Relaxed structures: SrRuO3

A uniaxial stress strained SrRuO3 along [100]. Positive strain is tensile. Indices refer to the conventional cell of the ordered crystal (I4/mcm). The atoms and the rest of the lattice relaxed, so that the only stress is the imposed one.

SrRuO3 (I4/mcm), -2.4% uniaxial strain along [100], spin-polarized, relaxed in r2SCAN (VASP):
{"group": "Ibam", "cell": {"a": 5.39, "b": 5.573, "c": 8.039}, "sites": [["O", "4a", 0, 0, 0.25], ["O", "8j", 0.2017, 0.2955, 0], ["Ru", "4c", 0, 0, 0], ["Sr", "4b", 0, 0.5, 0.25]]}

SrRuO3 (I4/mcm), -2.4% uniaxial strain along [100], spin-polarized, relaxed in PBEsol (VASP):
{"group": "Ibam", "cell": {"a": 5.357, "b": 5.541, "c": 7.96}, "sites": [["O", "4a", 0, 0, 0.25], ["O", "8j", 0.1999, 0.2971, 0.5], ["Ru", "4c", 0, 0, 0], ["Sr", "4b", 0, 0.5, 0.25]]}

SrRuO3 (I4/mcm), -1.2% uniaxial strain along [100], spin-polarized, relaxed in r2SCAN (VASP):
{"group": "Ibam", "cell": {"a": 5.456, "b": 5.547, "c": 8.016}, "sites": [["O", "4a", 0, 0, 0.25], ["O", "8j", 0.2038, 0.2949, 0], ["Ru", "4c", 0, 0, 0], ["Sr", "4b", 0, 0.5, 0.25]]}

SrRuO3 (I4/mcm), -1.2% uniaxial strain along [100], spin-polarized, relaxed in PBEsol (VASP):
{"group": "Ibam", "cell": {"a": 5.423, "b": 5.515, "c": 7.936}, "sites": [["O", "4a", 0, 0, 0.25], ["O", "8j", 0.2019, 0.2966, 0], ["Ru", "4c", 0, 0, 0], ["Sr", "4b", 0, 0.5, 0.25]]}

SrRuO3 (I4/mcm), +1.2% uniaxial strain along [100], spin-polarized, relaxed in r2SCAN (VASP):
{"group": "Ibam", "cell": {"a": 5.5, "b": 5.589, "c": 7.967}, "sites": [["O", "4a", 0, 0, 0.25], ["O", "8j", 0.2064, 0.2924, 0.5], ["Ru", "4c", 0, 0, 0], ["Sr", "4b", 0, 0.5, 0.25]]}

SrRuO3 (I4/mcm), +2.4% uniaxial strain along [100], spin-polarized, relaxed in r2SCAN (VASP):
{"group": "Ibam", "cell": {"a": 5.479, "b": 5.655, "c": 7.943}, "sites": [["O", "4a", 0, 0, 0.25], ["O", "8j", 0.207, 0.2907, 0], ["Ru", "4c", 0, 0, 0], ["Sr", "4b", 0, 0.5, 0.25]]}

SrRuO3 (I4/mcm), +2.4% uniaxial strain along [100], other dimensions held, spin-polarized, relaxed in r2SCAN (VASP):
{"group": "Ibam", "cell": {"a": 5.523, "b": 5.655, "c": 7.993}, "sites": [["O", "4a", 0, 0, 0.25], ["O", "8j", 0.2076, 0.2908, 0], ["Ru", "4c", 0, 0, 0], ["Sr", "4b", 0, 0.5, 0.25]]}

SrRuO3 (I4/mcm), +2.4% uniaxial strain along [100], other dimensions held, spin-polarized, relaxed in PBEsol (VASP):
{"group": "Ibam", "cell": {"a": 5.489, "b": 5.62, "c": 7.91}, "sites": [["O", "4a", 0, 0, 0.25], ["O", "8j", 0.2052, 0.2929, 0], ["Ru", "4c", 0, 0, 0], ["Sr", "4b", 0, 0.5, 0.25]]}
